Relaxed structures: Ge2SiN4

In Ge2SiN4, a fraction x of the Si atoms was replaced by Sn. Every composition used one cell of 14 atoms with 2 of these sites, and the atoms and the lattice relaxed.

Ge2SiN4 (I-42d), relaxed in PBE (GPAW):
{"group": "I-42d", "cell": {"a": 6.81, "c": 6.684}, "sites": [["Ge", "8d", 0.1343, 0.25, 0.125], ["N", "16e", 0.0238, 0.711, 0.8994], ["Si", "4b", 0, 0, 0.5]]}
